Computed properties of Zn4Hg4S4TeSe3 (P3m1)

Zn4Hg4S4TeSe3 was derived from CdHgSSe (P3m1; itself made from CdSe by substitution) by replacing Cd by Zn, then replacing 25% of the Se by Te in an ordered pattern.

Method
PBE: plane-wave DFT (VASP), gave the structure
HSE06: hybrid DFT (VASP), at the PBE geometry
MACE-MPA-0: machine-learned potential, relaxed for itself

Computing times, on virtual CPUs of a shared server
Method | k-points | One run
PBE (VASP) | 4×4×4 | 2.6 min on 4 CPUs
r2SCAN (VASP) | 4×4×4 | 5.7 min on 6 CPUs
HSE06 (VASP) | 2×2×2 | 7.3 min on 6 CPUs
MACE-MPA-0 | n/a | under 1 s on 1 CPU
One run is the wall time to compute the 16-atom cell from scratch, at fixed geometry with those k-points, plus any analysis of its bands, orbitals and charges, which differs between methods.

Spin-orbit coupling is left out of the properties listed below, though the crystal holds Hg and Te. The formation energy's elemental references include the S8 molecule.

Properties
Method | Band gap (eV) | Formation energy (eV/atom) | Volume per atom (Å³) | Bulk modulus (GPa)
PBE | 0.09 | −0.399 | 25.95 | n/a
HSE06 | 1.02 | n/a | n/a | n/a
MACE-MPA-0 | n/a | −0.422 | 26.07 | 50

The PBE gap is so narrow that the bands may be crossed or inverted. In GPAW, PBE gives a band gap of 0.17 eV. The force field Stillinger-Weber disagrees on the bulk modulus, giving 70 GPa.

Stability
At 0 K, MACE-MPA-0 finds no imaginary vibration in a supercell of 32 atoms.

Structure
{"space_group": "P3m1 (No. 156)", "abc_angstrom": [8.365, 8.365, 6.851], "angles": [90, 90, 120], "sites": [["S", "3d", 0.164, 0.3279, 0.3539], ["S", "1c", 0.6667, 0.3333, 0.3583], ["Te", "1b", 0.3333, 0.6667, 0.8858], ["Se", "3d", 0.335, 0.1675, 0.8925], ["Zn", "3d", 0.1596, 0.3193, 0.0111], ["Zn", "1c", 0.6667, 0.3333, 0.0143], ["Hg", "1b", 0.3333, 0.6667, 0.4772], ["Hg", "3d", 0.3333, 0.1667, 0.4996]]}